LuScTe2 (R-3m)

This crystal was built from DyScTe2 (R-3m; itself made from DyS by substitution) by replacing Dy by Lu.

How was it computed?
PBEsol: plane-wave DFT (VASP), gave the structure
SevenNet-0: machine-learned potential, relaxed for itself

Computing times, on virtual CPUs of a shared server
Method | k-points | One run
PBEsol (VASP) | 10×10×10 | 65 s on 4 CPUs
SCAN (VASP) | 10×10×10 | 8.2 min on 1 CPU
SevenNet-0 | n/a | under 1 s on 1 CPU
One run is the wall time to compute the 4-atom cell from scratch, at fixed geometry with those k-points, plus any analysis of its bands, orbitals and charges, which differs between methods.

A machine-learned potential finds that this structure, once disturbed, distorts and gains at least 43 meV per atom. The density of states is a broadened average over interpolated bands, and can be 20% or more from the value at the Fermi level itself. The Fermi velocity is from interpolated bands, which at times puts it 10 to 20% too low.

Where are the atoms?
The crystal is trigonal (R-3m). Its primitive cell in POSCAR format:
LuScTe2
1.0
2.0801 3.6028 0
-2.0801 3.6028 0
0 -2.4019 6.8061
Sc Te Lu
1 2 1
Direct
0 0 0
0.7474 0.7474 0.2421
0.2526 0.2526 0.7579
0.5 0.5 0.5

What does the calculation predict?
Property | PBEsol | SevenNet-0
Formation energy (eV/atom) | −1.133 | −1.169
Volume per atom (Å³) | 25.50 | 26.65
Bulk modulus (GPa) | n/a | 57
Density of states at E_F (states/eV per atom) | 0.66 | n/a
Mean Fermi velocity (10⁵ m/s) | 5.6 | n/a

It has no band gap in PBEsol, and the states at the Fermi level are mainly Sc d and Lu d.

What is known of its stability?
At 0 K, SevenNet-0 finds it unstable, with imaginary vibration in a supercell of 16 atoms (down to 76i cm⁻¹).